Relaxed structures: Pd3Cu3In2

In Pd3Cu3In2, one In atom in 8 was replaced by Ge, Sn or Pb. All runs used one cell of 32 atoms, in which the atoms and the lattice relaxed.

Pd3Cu3In2 (Pmmm), relaxed in r2SCAN (our DFT code):
{"group": "Pmmm", "cell": {"a": 3.97, "b": 3.977, "c": 7.562}, "sites": [["Cu", "1g", 0, 0.5, 0.5], ["Cu", "2t", 0.5, 0.5, 0.2538], ["In", "2q", 0, 0, 0.2504], ["Pd", "1b", 0.5, 0, 0], ["Pd", "1d", 0.5, 0, 0.5], ["Pd", "1e", 0, 0.5, 0]]}

Pd3Cu3In2 (Pmmm), relaxed in PBEsol (our DFT code):
{"group": "Pmmm", "cell": {"a": 3.935, "b": 3.939, "c": 7.56}, "sites": [["Cu", "1d", 0.5, 0, 0.5], ["Cu", "2t", 0.5, 0.5, 0.253], ["In", "2q", 0, 0, 0.2505], ["Pd", "1b", 0.5, 0, 0], ["Pd", "1e", 0, 0.5, 0], ["Pd", "1g", 0, 0.5, 0.5]]}

Pd3Cu3In2 (Pmmm), relaxed in BEEF-vdW (VASP):
{"group": "Pmmm", "cell": {"a": 4.051, "b": 4.063, "c": 7.716}, "sites": [["Cu", "1h", 0.5, 0.5, 0.5], ["Cu", "2r", 0, 0.5, 0.2534], ["In", "2s", 0.5, 0, 0.2497], ["Pd", "1a", 0, 0, 0], ["Pd", "1c", 0, 0, 0.5], ["Pd", "1f", 0.5, 0.5, 0]]}

Pd3Cu3In2 (Pmmm), relaxed in HSE06 (our DFT code):
{"group": "Pmmm", "cell": {"a": 3.991, "b": 4.022, "c": 7.559}, "sites": [["Cu", "1g", 0, 0.5, 0.5], ["Cu", "2t", 0.5, 0.5, 0.2523], ["In", "2q", 0, 0, 0.2488], ["Pd", "1b", 0.5, 0, 0], ["Pd", "1d", 0.5, 0, 0.5], ["Pd", "1e", 0, 0.5, 0]]}

Ge substituting for In in Pd3Cu3In2 (Pmmm), 1 in 8, relaxed in r2SCAN (our DFT code):
{"group": "Fmm2", "cell": {"a": 7.883, "b": 15.876, "c": 15.096}, "sites": [["Cu", "8c", 0, 0.1234, 0.5029], ["Cu", "8c", 0, 0.1247, 0.0002], ["Cu", "16e", 0.2476, 0.1248, 0.6226], ["Cu", "16e", 0.2491, 0.124, 0.8771], ["Ge", "4a", 0, 0, 0.6286], ["In", "4a", 0, 0, 0.1233], ["In", "4a", 0, 0, 0.3728], ["In", "4a", 0, 0, 0.8785], ["In", "8c", 0, 0.249, 0.1246], ["In", "8c", 0, 0.25, 0.3748], ["Pd", "8b", 0.25, 0.25, 0.25], ["Pd", "8b", 0.25, 0.25, 0.4996], ["Pd", "8c", 0, 0.1232, 0.7471], ["Pd", "8c", 0, 0.1241, 0.2493], ["Pd", "8d", 0.2381, 0, 0.5043], ["Pd", "8d", 0.2448, 0, 0.7462]]}

Ge substituting for In in Pd3Cu3In2 (Pmmm), 1 in 8, relaxed in PBEsol (our DFT code):
{"group": "Fmm2", "cell": {"a": 7.828, "b": 15.714, "c": 15.079}, "sites": [["Cu", "8c", 0, 0.1237, 0.5027], ["Cu", "8c", 0, 0.1246, 0.0001], ["Cu", "16e", 0.2476, 0.1248, 0.623], ["Cu", "16e", 0.2491, 0.1239, 0.8767], ["Ge", "4a", 0, 0, 0.6288], ["In", "4a", 0, 0, 0.1232], ["In", "4a", 0, 0, 0.3732], ["In", "4a", 0, 0, 0.8783], ["In", "8c", 0, 0.249, 0.1245], ["In", "8c", 0, 0.25, 0.8748], ["Pd", "8b", 0.25, 0.25, 0.25], ["Pd", "8b", 0.25, 0.25, 0.4996], ["Pd", "8c", 0, 0.1232, 0.7472], ["Pd", "8c", 0, 0.1241, 0.2494], ["Pd", "8d", 0.2382, 0, 0.5044], ["Pd", "8d", 0.2454, 0, 0.7464]]}

Ge substituting for In in Pd3Cu3In2 (Pmmm), 1 in 8, relaxed in BEEF-vdW (VASP):
{"group": "Fmm2", "cell": {"a": 8.033, "b": 16.242, "c": 15.401}, "sites": [["Cu", "8c", 0, 0.1235, 0.5026], ["Cu", "8c", 0, 0.1247, 0.0002], ["Cu", "16e", 0.2477, 0.1249, 0.6228], ["Cu", "16e", 0.2492, 0.1239, 0.8768], ["Ge", "4a", 0, 0, 0.6297], ["In", "4a", 0, 0, 0.1235], ["In", "4a", 0, 0, 0.3725], ["In", "4a", 0, 0, 0.8782], ["In", "8c", 0, 0.2492, 0.1249], ["In", "8c", 0, 0.2499, 0.3744], ["Pd", "8b", 0.25, 0.25, 0.25], ["Pd", "8b", 0.25, 0.25, 0.4995], ["Pd", "8c", 0, 0.1232, 0.7473], ["Pd", "8c", 0, 0.1241, 0.2492], ["Pd", "8d", 0.2377, 0, 0.5045], ["Pd", "8d", 0.2449, 0, 0.7461]]}

Ge substituting for In in Pd3Cu3In2 (Pmmm), 1 in 8, relaxed in HSE06 (our DFT code):
{"group": "Fmm2", "cell": {"a": 7.923, "b": 16.142, "c": 15.012}, "sites": [["Cu", "8c", 0, 0.124, 0.9978], ["Cu", "8c", 0, 0.1249, 0.4998], ["Cu", "16e", 0.2487, 0.1255, 0.8769], ["Cu", "16e", 0.2489, 0.1236, 0.6235], ["Ge", "4a", 0, 0, 0.8689], ["In", "4a", 0, 0, 0.1287], ["In", "4a", 0, 0, 0.3766], ["In", "4a", 0, 0, 0.6211], ["In", "8c", 0, 0.2494, 0.3748], ["In", "8c", 0, 0.25, 0.6261], ["Pd", "8b", 0.25, 0.25, 0.0008], ["Pd", "8b", 0.25, 0.25, 0.2499], ["Pd", "8c", 0, 0.123, 0.7528], ["Pd", "8c", 0, 0.1241, 0.2509], ["Pd", "8d", 0.2337, 0, 0.9939], ["Pd", "8d", 0.2439, 0, 0.7549]]}

Sn substituting for In in Pd3Cu3In2 (Pmmm), 1 in 8, relaxed in r2SCAN (our DFT code):
{"group": "Fmm2", "cell": {"a": 7.914, "b": 15.87, "c": 15.224}, "sites": [["Cu", "8c", 0, 0.1248, 0.0002], ["Cu", "8c", 0, 0.1252, 0.5], ["Cu", "16e", 0.25, 0.1251, 0.8769], ["Cu", "16e", 0.25, 0.1252, 0.6229], ["In", "4a", 0, 0, 0.1247], ["In", "4a", 0, 0, 0.3745], ["In", "4a", 0, 0, 0.8761], ["In", "8c", 0, 0.2495, 0.1248], ["In", "8c", 0, 0.2499, 0.8751], ["Pd", "8b", 0.25, 0.25, 0.0001], ["Pd", "8b", 0.25, 0.25, 0.2499], ["Pd", "8c", 0, 0.1247, 0.2498], ["Pd", "8c", 0, 0.1248, 0.7497], ["Pd", "8d", 0.2483, 0, 0.5003], ["Pd", "8d", 0.2493, 0, 0.7501], ["Sn", "4a", 0, 0, 0.6256]]}

Sn substituting for In in Pd3Cu3In2 (Pmmm), 1 in 8, relaxed in PBEsol (our DFT code):
{"group": "Fmm2", "cell": {"a": 7.862, "b": 15.71, "c": 15.197}, "sites": [["Cu", "8c", 0, 0.1248, 0.0001], ["Cu", "8c", 0, 0.1252, 0.5], ["Cu", "16e", 0.2498, 0.1253, 0.1233], ["Cu", "16e", 0.2499, 0.125, 0.8765], ["In", "4a", 0, 0, 0.1246], ["In", "4a", 0, 0, 0.3747], ["In", "4a", 0, 0, 0.8761], ["In", "8c", 0, 0.2496, 0.1247], ["In", "8c", 0, 0.2499, 0.8752], ["Pd", "8b", 0.25, 0.25, 0], ["Pd", "8b", 0.25, 0.25, 0.2499], ["Pd", "8c", 0, 0.1248, 0.2498], ["Pd", "8c", 0, 0.1248, 0.7497], ["Pd", "8d", 0.2481, 0, 0.5004], ["Pd", "8d", 0.2495, 0, 0.75], ["Sn", "4a", 0, 0, 0.6256]]}

Sn substituting for In in Pd3Cu3In2 (Pmmm), 1 in 8, relaxed in BEEF-vdW (VASP):
{"group": "Fmm2", "cell": {"a": 8.064, "b": 16.236, "c": 15.531}, "sites": [["Cu", "8c", 0, 0.1249, 0.4998], ["Cu", "8c", 0, 0.1251, 0.9999], ["Cu", "16e", 0.2499, 0.1252, 0.8769], ["Cu", "16e", 0.2499, 0.1251, 0.6233], ["In", "4a", 0, 0, 0.1258], ["In", "4a", 0, 0, 0.375], ["In", "4a", 0, 0, 0.6243], ["In", "8c", 0, 0.2496, 0.3748], ["In", "8c", 0, 0.25, 0.6253], ["Pd", "8b", 0.25, 0.25, 0.2501], ["Pd", "8b", 0.25, 0.25, 0.4999], ["Pd", "8c", 0, 0.1247, 0.2502], ["Pd", "8c", 0, 0.1248, 0.7503], ["Pd", "8d", 0.2481, 0, 0.9996], ["Pd", "8d", 0.2492, 0, 0.75], ["Sn", "4a", 0, 0, 0.874]]}

Sn substituting for In in Pd3Cu3In2 (Pmmm), 1 in 8, relaxed in HSE06 (our DFT code):
{"group": "Fmm2", "cell": {"a": 7.958, "b": 16.13, "c": 15.137}, "sites": [["Cu", "8c", 0, 0.1248, 0.0002], ["Cu", "8c", 0, 0.1252, 0.5002], ["Cu", "16e", 0.2499, 0.1252, 0.6234], ["Cu", "16e", 0.2499, 0.1251, 0.8763], ["In", "4a", 0, 0, 0.1254], ["In", "4a", 0, 0, 0.3735], ["In", "4a", 0, 0, 0.8756], ["In", "8c", 0, 0.2495, 0.1256], ["In", "8c", 0, 0.2499, 0.8743], ["Pd", "8b", 0.25, 0.25, 0.0001], ["Pd", "8b", 0.25, 0.25, 0.2499], ["Pd", "8c", 0, 0.1247, 0.7495], ["Pd", "8c", 0, 0.1247, 0.2498], ["Pd", "8d", 0.2473, 0, 0.5005], ["Pd", "8d", 0.2489, 0, 0.7499], ["Sn", "4a", 0, 0, 0.6266]]}

Pb substituting for In in Pd3Cu3In2 (Pmmm), 1 in 8, relaxed in r2SCAN (our DFT code):
{"group": "Fmm2", "cell": {"a": 7.93, "b": 15.877, "c": 15.306}, "sites": [["Cu", "8c", 0, 0.1252, 0.0006], ["Cu", "8c", 0, 0.1267, 0.4973], ["Cu", "16e", 0.2455, 0.1264, 0.1232], ["Cu", "16e", 0.2493, 0.1255, 0.3768], ["In", "4a", 0, 0, 0.1255], ["In", "4a", 0, 0, 0.3755], ["In", "4a", 0, 0, 0.875], ["In", "8c", 0, 0.2488, 0.625], ["In", "8c", 0, 0.2496, 0.875], ["Pb", "4a", 0, 0, 0.6241], ["Pd", "8b", 0.25, 0.25, 0.0001], ["Pd", "8b", 0.25, 0.25, 0.2499], ["Pd", "8c", 0, 0.1253, 0.2499], ["Pd", "8c", 0, 0.1256, 0.7518], ["Pd", "8d", 0.2455, 0, 0.9982], ["Pd", "8d", 0.2481, 0, 0.2522]]}

Pb substituting for In in Pd3Cu3In2 (Pmmm), 1 in 8, relaxed in PBEsol (our DFT code):
{"group": "Fmm2", "cell": {"a": 7.88, "b": 15.714, "c": 15.269}, "sites": [["Cu", "8c", 0, 0.1252, 0.0005], ["Cu", "8c", 0, 0.1266, 0.4975], ["Cu", "16e", 0.2457, 0.1263, 0.1236], ["Cu", "16e", 0.2495, 0.1254, 0.3765], ["In", "4a", 0, 0, 0.1253], ["In", "4a", 0, 0, 0.3756], ["In", "4a", 0, 0, 0.8751], ["In", "8c", 0, 0.2489, 0.6249], ["In", "8c", 0, 0.2496, 0.8752], ["Pb", "4a", 0, 0, 0.6241], ["Pd", "8b", 0.25, 0.25, 0.0001], ["Pd", "8b", 0.25, 0.25, 0.2499], ["Pd", "8c", 0, 0.1253, 0.25], ["Pd", "8c", 0, 0.1256, 0.7515], ["Pd", "8d", 0.2461, 0, 0.9984], ["Pd", "8d", 0.2482, 0, 0.252]]}

Pb substituting for In in Pd3Cu3In2 (Pmmm), 1 in 8, relaxed in BEEF-vdW (VASP):
{"group": "Fmm2", "cell": {"a": 8.081, "b": 16.237, "c": 15.639}, "sites": [["Cu", "8c", 0, 0.1254, 0.0006], ["Cu", "8c", 0, 0.127, 0.4972], ["Cu", "16e", 0.2453, 0.1266, 0.1234], ["Cu", "16e", 0.2494, 0.1255, 0.3766], ["In", "4a", 0, 0, 0.126], ["In", "4a", 0, 0, 0.3756], ["In", "4a", 0, 0, 0.8742], ["In", "8c", 0, 0.2487, 0.6254], ["In", "8c", 0, 0.2496, 0.8746], ["Pb", "4a", 0, 0, 0.6244], ["Pd", "8b", 0.25, 0.25, 0], ["Pd", "8b", 0.25, 0.25, 0.2499], ["Pd", "8c", 0, 0.1253, 0.25], ["Pd", "8c", 0, 0.1257, 0.7519], ["Pd", "8d", 0.2444, 0, 0.9979], ["Pd", "8d", 0.2476, 0, 0.2524]]}

Pb substituting for In in Pd3Cu3In2 (Pmmm), 1 in 8, relaxed in HSE06 (our DFT code):
{"group": "Fmm2", "cell": {"a": 7.965, "b": 16.132, "c": 15.236}, "sites": [["Cu", "8c", 0, 0.1252, 0.0005], ["Cu", "8c", 0, 0.1267, 0.4979], ["Cu", "16e", 0.2468, 0.1262, 0.1238], ["Cu", "16e", 0.2494, 0.1255, 0.3762], ["In", "4a", 0, 0, 0.1262], ["In", "4a", 0, 0, 0.3746], ["In", "4a", 0, 0, 0.8743], ["In", "8c", 0, 0.2494, 0.6258], ["In", "8c", 0, 0.2497, 0.8743], ["Pb", "4a", 0, 0, 0.6249], ["Pd", "8b", 0.25, 0.25, 0.0002], ["Pd", "8b", 0.25, 0.25, 0.2499], ["Pd", "8c", 0, 0.1251, 0.2499], ["Pd", "8c", 0, 0.1256, 0.7515], ["Pd", "8d", 0.2459, 0, 0.9981], ["Pd", "8d", 0.2485, 0, 0.2521]]}
